Crystal record: Mo2Ni3P (P63/mmc)

The starting structure is Materials Project mp-1220086.

VASP relaxed the atoms and the lattice in PBE, with PBE PAW potentials (P, Ni_pv, Mo_pv), a 520 eV cutoff, Gaussian smearing of 0.1 eV and 7×7×4 k-points along the computed cell's own vectors. The spins are collinear and spin–orbit coupling is left out, so no moment has an orbital part. An atom's moment is the part within a sphere round it, so the atoms' moments needn't add up to the cell's. In a test, a search of spin orders like the one below ended with antiparallel spins for three in four known antiferromagnets, and with parallel ones for seven in eight ferromagnets.

Computing times, on virtual CPUs of a shared Intel Xeon server
Method | k-points | Work | Runs | Total CPU time
PBE (VASP) | 7×7×4 | 1 cell of 12 atoms, relaxed | 6 | 3.4 h
A total includes any relaxation, mostly from another method's geometry, and further runs for band edges, spin states, other properties or references, whose cells and meshes can differ.

The PBE formation energy is against the pure elements, each relaxed by the same method, and has no fitted corrections. In a test on known compounds, such values lay typically 0.05 eV per atom from measured enthalpies, and over 0.18 in one case of ten. It doesn't show whether the crystal is stable against other compounds.

Property | Method and value
Net spin moment of the 12-atom cell | PBE gives 0.84 μB
Formation energy | PBE gives −0.308 eV/atom
Volume | PBE gives 12.02 Å³ per atom

In PBE the state given has parallel spins, and no gap or one of under 0.1 eV. Its spins started with sizes of 1.5 μB on Ni. The crystal was first relaxed from a start with parallel spins, and two other patterns of signs were then tried at that geometry. The first state is the one given. The nearest other had no atom with a moment of 0.1 μB or more, with a net moment of 0.00 μB for this cell, and lay within 1 meV per atom of Ni of it, above or below. So small a difference leaves the true order open. The relaxation kept the symmetry of the atoms and their starting spins. Any distortions of under 0.02 Å were then averaged out.

The crystal is hexagonal, P63/mmc (No. 194), with a = 4.749 Å, c = 7.386 Å. These and the sites are of the conventional cell, and the computed one has 12 atoms.

Element | Site | Position | Spin moment in PBE (μB)
P | 2a | 0, 0, 0 | 0.00
Ni | 6h | 0.3360, 0.1680, 1/4 | 0.12
Mo | 4f | 1/3, 2/3, 0.0641 | 0.03